Computed properties of ZrTaPtGe2 (Cm)

ZrTaPtGe2 was derived from Zr2PtGe2 (C2/m) by replacing 50% of the Zr by Ta in an ordered pattern.

We optimised the atoms and lattice with plane-wave r2SCAN, keeping the symmetry. For comparison we relaxed it with the hybrid HSE06 and the machine-learned potential SevenNet-0.

Computing times, on virtual CPUs of a shared AMD EPYC server
Method | k-points | One run
r2SCAN | 9×9×4 | 3.4 min on 1 CPU
r2SCAN+SOC | 9×9×4 | 2.8 min on 4 CPUs
HSE06 | 9×9×4 | 97 s on 12 CPUs
SevenNet-0 | n/a | under 1 s on 1 CPU
One run is the wall time to compute the 10-atom cell from scratch, at fixed geometry with those k-points, plus any analysis of its bands, orbitals and charges, which differs between methods.

HSE06 tends to make a metal's bands too wide and its moments too large, so a GGA is often nearer to measurement. The density of states is a broadened average over interpolated bands, and can be 20% or more from the value at the Fermi level itself.

{"space_group": "Cm (No. 8)", "abc_angstrom": [10.263, 3.886, 9.669], "angles": [90, 117.05, 90], "sites": [["Ge", "2a", 0.6397, 0, 0.0564], ["Ge", "2a", 0.3658, 0, 0.9419], ["Ge", "2a", 0.5441, 0, 0.3943], ["Ge", "2a", 0.4554, 0, 0.604], ["Ta", "2a", 0.9738, 0, 0.8083], ["Zr", "2a", 0.0226, 0, 0.1849], ["Ta", "2a", 0.8052, 0, 0.3957], ["Zr", "2a", 0.1918, 0, 0.6082], ["Pt", "2a", 0.7009, 0, 0.8345], ["Pt", "2a", 0.3007, 0, 0.1717]]}

At 0 K, PBEsol in a DFT program finds no imaginary vibration at the zone centre.

Property | r2SCAN | HSE06 | SevenNet-0
Formation energy (eV/atom) | −0.598 | −0.686 | −0.595
Volume per atom (Å³) | 17.17 | 17.04 | 17.89
Bulk modulus (GPa) | 177 | n/a | 130
Density of states within 0.4 eV of E_F (states/eV per atom) | 0.45 | 0.38 | n/a
Shear modulus (GPa) | 54 | n/a | 20

It has no band gap in r2SCAN, and the states at the Fermi level are mainly Ta d and Zr d. It has none in HSE06 either.